Relaxed structures: FeO

A uniaxial stress strained FeO along [111]. Positive strain is tensile. The atoms and the rest of the lattice relaxed, so that the only stress is the imposed one.

FeO (Fm-3m), spin-polarized, unstable to distortion according to a learned potential, relaxed in PBEsol (VASP):
{"group": "Fm-3m", "cell": {"a": 4.249}, "sites": [["Fe", "4a", 0, 0, 0], ["O", "4b", 0, 0, 0.5]]}

FeO (Fm-3m), +1.5% uniaxial strain along [111], spin-polarized, relaxed in PBEsol (VASP):
{"group": "R-3m", "cell": {"a": 2.986, "c": 7.47}, "sites": [["Fe", "3a", 0, 0, 0], ["O", "3b", 0, 0, 0.5]]}

FeO (Fm-3m), +1.5% uniaxial strain along [111], spin-polarized, relaxed in PBE (CP2K):
{"group": "R-3m", "cell": {"a": 3.025, "c": 7.568}, "sites": [["Fe", "3a", 0, 0, 0], ["O", "3b", 0, 0, 0.5]]}

FeO (Fm-3m), +3% uniaxial strain along [111], spin-polarized, relaxed in PBEsol (VASP):
{"group": "R-3m", "cell": {"a": 2.966, "c": 7.58}, "sites": [["Fe", "3a", 0, 0, 0], ["O", "3b", 0, 0, 0.5]]}

FeO (Fm-3m), +3% uniaxial strain along [111], spin-polarized, relaxed in PBE (CP2K):
{"group": "R-3m", "cell": {"a": 3.006, "c": 7.68}, "sites": [["Fe", "3a", 0, 0, 0], ["O", "3b", 0, 0, 0.5]]}

FeO (Fm-3m), +4.5% uniaxial strain along [111], spin-polarized, relaxed in PBEsol (VASP):
{"group": "R-3m", "cell": {"a": 2.947, "c": 7.69}, "sites": [["Fe", "3a", 0, 0, 0], ["O", "3b", 0, 0, 0.5]]}

FeO (Fm-3m), +4.5% uniaxial strain along [111], spin-polarized, relaxed in PBE (CP2K):
{"group": "R-3m", "cell": {"a": 2.987, "c": 7.792}, "sites": [["Fe", "3a", 0, 0, 0], ["O", "3b", 0, 0, 0.5]]}

FeO (Fm-3m), +4.5% uniaxial strain along [111], other dimensions held, spin-polarized, relaxed in PBEsol (VASP):
{"group": "R-3m", "cell": {"a": 3.004, "c": 7.69}, "sites": [["Fe", "3a", 0, 0, 0], ["O", "3b", 0, 0, 0.5]]}

FeO (Fm-3m), +4.5% uniaxial strain along [111], other dimensions held, spin-polarized, relaxed in PBE (CP2K):
{"group": "R-3m", "cell": {"a": 3.044, "c": 7.792}, "sites": [["Fe", "3a", 0, 0, 0], ["O", "3b", 0, 0, 0.5]]}
